Computed properties of AlB4N3P2 (Fmm2)

The starting structure is that of BN (Fmm2), with 2/5 of the N replaced by P and 1/5 of the B replaced by Al in one ordered arrangement.

How was it computed?
r2SCAN+rVV10: meta-GGA DFT (VASP), gave the structure
HSE06: hybrid DFT (VASP), at the r2SCAN+rVV10 geometry
rev-vdW-DF2: plane-wave DFT (VASP), relaxed for itself

Computing times, on virtual CPUs of a shared Intel Xeon server
Method | k-points | One run
r2SCAN+rVV10 (VASP) | 9×9×9 | 2.5 min on 6 CPUs
rev-vdW-DF2 (VASP) | 9×9×9 | 2.6 min on 2 CPUs
rMGGAC (VASP) | 9×9×9 | 3.1 min on 6 CPUs
r2SCAN (VASP) | 9×9×9 | 5.9 min on 2 CPUs
HSE06 (VASP) | 5×5×5 | 6.9 min on 16 CPUs
One run is the wall time to compute the 10-atom cell from scratch, at fixed geometry with those k-points, plus any analysis of its bands, orbitals and charges, which differs between methods.

A machine-learned potential finds that this structure, once disturbed, distorts and gains at least 266 meV per atom. The formation energy's elemental references include orthorhombic P.

Where are the atoms?
The crystal is orthorhombic (Fmm2). Its primitive cell in POSCAR format:
AlB4N3P2
1.0
2.8886 0 0
-1.4443 -3.5853 0
-1.4443 0 -12.7806
B N Al P
4 3 1 2
Direct
0.0043 0 0.0086
0.1945 0 0.389
0.8085 0 0.617
0.3905 0 0.7809
0.1381 0 0.2763
0.3337 0 0.6674
0.5293 0 0.0587
0.6001 0 0.2002
0.736 0 0.4719
0.9317 0 0.8634

Al has 3 N at 1.74 to 1.81 Å.

What does the calculation predict?
Property | r2SCAN+rVV10 | HSE06 | rev-vdW-DF2
Band gap (eV) | 1.02 | 1.48 | 0.67
Formation energy (eV/atom) | −0.436 | n/a | −0.379
Volume per atom (Å³) | 13.24 | n/a | 13.15
Harmonic-mean electron mass (m_e) | 0.439 | n/a | 0.448
Harmonic-mean hole mass (m_e) | n/a | n/a | 0.72

In r2SCAN+rVV10 the gap is indirect; the valence edge is mainly P p and N p; the conduction edge is mainly B p.